Relaxed structures: MgHfRhGa

In MgHfRhGa, a fraction x of the Hf atoms was replaced by Zr. Every composition used one cell of 16 atoms with 4 of these sites, and the atoms and the lattice relaxed.

MgHfRhGa (F-43m), relaxed in PBEsol (VASP):
{"group": "F-43m", "cell": {"a": 6.405}, "sites": [["Ga", "4d", 0.25, 0.25, 0.75], ["Hf", "4b", 0, 0, 0.5], ["Mg", "4a", 0, 0, 0], ["Rh", "4c", 0.25, 0.25, 0.25]]}

MgHfRhGa (F-43m), relaxed in MS0 (VASP):
{"group": "F-43m", "cell": {"a": 6.418}, "sites": [["Ga", "4d", 0.25, 0.25, 0.75], ["Hf", "4b", 0, 0, 0.5], ["Mg", "4a", 0, 0, 0], ["Rh", "4c", 0.25, 0.25, 0.25]]}

Mg4Hf3ZrRh4Ga4 (P-43m), relaxed in PBEsol (VASP):
{"group": "P-43m", "cell": {"a": 6.414}, "sites": [["Ga", "4e", 0.2483, 0.2483, 0.7517], ["Hf", "3d", 0, 0, 0.5], ["Mg", "1a", 0, 0, 0], ["Mg", "3c", 0, 0.5, 0.5], ["Rh", "4e", 0.2472, 0.2472, 0.2472], ["Zr", "1b", 0.5, 0.5, 0.5]]}

Mg4Hf3ZrRh4Ga4 (P-43m), relaxed in MS0 (VASP):
{"group": "P-43m", "cell": {"a": 6.428}, "sites": [["Ga", "4e", 0.2469, 0.2469, 0.7531], ["Hf", "3d", 0, 0, 0.5], ["Mg", "1a", 0, 0, 0], ["Mg", "3c", 0, 0.5, 0.5], ["Rh", "4e", 0.2469, 0.2469, 0.2469], ["Zr", "1b", 0.5, 0.5, 0.5]]}

Mg2HfZrRh2Ga2 (P-4m2), relaxed in r2SCAN (VASP):
{"group": "P-4m2", "cell": {"a": 4.56, "c": 6.467}, "sites": [["Ga", "2g", 0, 0.5, 0.2458], ["Hf", "1b", 0.5, 0.5, 0], ["Mg", "1a", 0, 0, 0], ["Mg", "1c", 0.5, 0.5, 0.5], ["Rh", "2g", 0, 0.5, 0.7571], ["Zr", "1d", 0, 0, 0.5]]}

Mg2HfZrRh2Ga2 (P-4m2), relaxed in PBEsol (VASP):
{"group": "P-4m2", "cell": {"a": 4.537, "c": 6.437}, "sites": [["Ga", "2g", 0, 0.5, 0.2466], ["Hf", "1b", 0.5, 0.5, 0], ["Mg", "1a", 0, 0, 0], ["Mg", "1c", 0.5, 0.5, 0.5], ["Rh", "2g", 0, 0.5, 0.7559], ["Zr", "1d", 0, 0, 0.5]]}

Mg2HfZrRh2Ga2 (P-4m2), relaxed in MS0 (VASP):
{"group": "P-4m2", "cell": {"a": 4.582, "c": 6.371}, "sites": [["Ga", "2g", 0, 0.5, 0.2431], ["Hf", "1b", 0.5, 0.5, 0], ["Mg", "1a", 0, 0, 0], ["Mg", "1c", 0.5, 0.5, 0.5], ["Rh", "2g", 0, 0.5, 0.7576], ["Zr", "1d", 0, 0, 0.5]]}

Mg4HfZr3Rh4Ga4 (P-43m), relaxed in PBEsol (VASP):
{"group": "P-43m", "cell": {"a": 6.432}, "sites": [["Ga", "4e", 0.2518, 0.2518, 0.7482], ["Hf", "1b", 0.5, 0.5, 0.5], ["Mg", "1a", 0, 0, 0], ["Mg", "3c", 0, 0.5, 0.5], ["Rh", "4e", 0.253, 0.253, 0.253], ["Zr", "3d", 0, 0, 0.5]]}

Mg4HfZr3Rh4Ga4 (P-43m), relaxed in MS0 (VASP):
{"group": "P-43m", "cell": {"a": 6.456}, "sites": [["Ga", "4e", 0.2529, 0.2529, 0.7471], ["Hf", "1b", 0.5, 0.5, 0.5], ["Mg", "1a", 0, 0, 0], ["Mg", "3c", 0, 0.5, 0.5], ["Rh", "4e", 0.2535, 0.2535, 0.2535], ["Zr", "3d", 0, 0, 0.5]]}

MgZrRhGa (F-43m), relaxed in r2SCAN (VASP):
{"group": "F-43m", "cell": {"a": 6.476}, "sites": [["Ga", "4d", 0.25, 0.25, 0.75], ["Mg", "4a", 0, 0, 0], ["Rh", "4c", 0.25, 0.25, 0.25], ["Zr", "4b", 0, 0, 0.5]]}

MgZrRhGa (F-43m), relaxed in PBEsol (VASP):
{"group": "F-43m", "cell": {"a": 6.44}, "sites": [["Ga", "4d", 0.25, 0.25, 0.75], ["Mg", "4a", 0, 0, 0], ["Rh", "4c", 0.25, 0.25, 0.25], ["Zr", "4b", 0, 0, 0.5]]}

MgZrRhGa (F-43m), relaxed in MS0 (VASP):
{"group": "F-43m", "cell": {"a": 6.471}, "sites": [["Ga", "4d", 0.25, 0.25, 0.75], ["Mg", "4a", 0, 0, 0], ["Rh", "4c", 0.25, 0.25, 0.25], ["Zr", "4b", 0, 0, 0.5]]}
